Relaxed structures: MnFe

In MnFe, every Fe atom was replaced by Al, Mo, Pd or Pt. Each began in the structure of MnFe, and the atoms and the lattice relaxed within its symmetry.

MnAl (Pm-3m), spin-polarized, relaxed in LDA:
{"group": "Pm-3m", "cell": {"a": 2.881}, "sites": [["Al", "1a", 0, 0, 0], ["Mn", "1b", 0.5, 0.5, 0.5]]}

MnMo (Pm-3m), relaxed in LDA:
{"group": "Pm-3m", "cell": {"a": 2.932}, "sites": [["Mn", "1b", 0.5, 0.5, 0.5], ["Mo", "1a", 0, 0, 0]]}

MnPd (Pm-3m), spin-polarized, not the ground state, relaxed in LDA:
{"group": "Pm-3m", "cell": {"a": 3.029}, "sites": [["Mn", "1b", 0.5, 0.5, 0.5], ["Pd", "1a", 0, 0, 0]]}

MnPt (Pm-3m), spin-polarized, not the ground state, unstable to distortion according to a learned potential, relaxed in LDA:
{"group": "Pm-3m", "cell": {"a": 3.041}, "sites": [["Mn", "1b", 0.5, 0.5, 0.5], ["Pt", "1a", 0, 0, 0]]}

MnAl (Pm-3m), held on the lattice of MnFe, spin-polarized, relaxed in LDA:
{"group": "Pm-3m", "cell": {"a": 2.741}, "sites": [["Al", "1a", 0, 0, 0], ["Mn", "1b", 0.5, 0.5, 0.5]]}
